Crystal record: ReMo3P4 (Pmm2)

ReMo3P4 was built from WMo3P4 (Pmm2; itself made from MoP by substitution) by replacing W by Re.

How was it computed?
The geometry is from PBEsol (VASP, 500 eV cutoff) under symmetry constraints. Values from the machine-learned potential PET-OMat-S follow a separate relaxation.

Computing times, on virtual CPUs of a shared server
Method | k-points | One run
PBEsol (VASP) | 11×6×6 | not given
MS2 (GPAW) | 11×6×6 | 4.9 min on 8 CPUs
PET-OMat-S | n/a | under 1 s on 1 CPU
One run is the wall time to compute the 8-atom cell from scratch, at fixed geometry with those k-points, plus any analysis of its bands, orbitals and charges, which differs between methods.

The density of states is a broadened average over interpolated bands, and can be 20% or more from the value at the Fermi level itself. The formation energy's elemental references include orthorhombic P.

What does the calculation predict?
Formation energy (eV/atom): PBEsol gives −0.634, PET-OMat-S gives −0.568
Volume per atom (Å³): PBEsol gives 14.07, PET-OMat-S gives 14.41
Bulk modulus (GPa): PET-OMat-S gives 222
Density of states at E_F (states/eV per atom): PBEsol gives 0.32

It has no band gap in PBEsol, and the states at the Fermi level are mainly Mo d and Re d.

What is known of its stability?
At 0 K, PET-OMat-S finds no imaginary vibration in a supercell of 16 atoms.

Where are the atoms?
{"space_group": "Pmm2 (No. 25)", "abc_angstrom": [3.218, 6.287, 5.563], "angles": [90, 90, 90], "sites": [["P", "2g", 0, 0.2502, 0.6658], ["P", "2h", 0.5, 0.2507, 0.1673], ["Mo", "1a", 0, 0, 0.9993], ["Mo", "1c", 0.5, 0, 0.5012], ["Mo", "1d", 0.5, 0.5, 0.5012], ["Re", "1b", 0, 0.5, 0.9989]]}